Relaxed structures: Fe3Ni2

A uniaxial stress strained Fe3Ni2 along [001]. Positive strain is tensile. Indices refer to the conventional cell of the ordered crystal (C2/m). On the cubic axes of the simpler crystal in which Fe and Ni aren't told apart, [001] is of the type <111>. The atoms and the rest of the lattice relaxed, so that the only stress is the imposed one.

Fe3Ni2 (C2/m), -0.75% uniaxial strain along [001], spin-polarized, relaxed in PBEsol (VASP):
{"group": "C2/m", "cell": {"a": 11.521, "b": 3.967, "c": 2.403, "beta": 98.88}, "sites": [["Fe", "2c", 0, 0, 0.5], ["Fe", "4i", 0.1008, 0.5, 0.8932], ["Ni", "4i", 0.1981, 0, 0.2842]]}

Fe3Ni2 (C2/m), -1.5% uniaxial strain along [001], spin-polarized, relaxed in PBEsol (VASP):
{"group": "C2/m", "cell": {"a": 11.546, "b": 3.968, "c": 2.385, "beta": 98.71}, "sites": [["Fe", "2c", 0, 0, 0.5], ["Fe", "4i", 0.1008, 0.5, 0.8914], ["Ni", "4i", 0.1982, 0, 0.2819]]}

Fe3Ni2 (C2/m), -2.25% uniaxial strain along [001], spin-polarized, relaxed in PBEsol (VASP):
{"group": "C2/m", "cell": {"a": 11.572, "b": 3.966, "c": 2.367, "beta": 98.47}, "sites": [["Fe", "2c", 0, 0, 0.5], ["Fe", "4i", 0.1007, 0.5, 0.8893], ["Ni", "4i", 0.1984, 0, 0.2788]]}

Fe3Ni2 (C2/m), -2.25% uniaxial strain along [001], other dimensions held, spin-polarized, relaxed in PBEsol (VASP):
{"group": "C2/m", "cell": {"a": 11.482, "b": 3.971, "c": 2.366, "beta": 99.03}, "sites": [["Fe", "2c", 0, 0, 0.5], ["Fe", "4i", 0.1009, 0.5, 0.8932], ["Ni", "4i", 0.1983, 0, 0.2843]]}
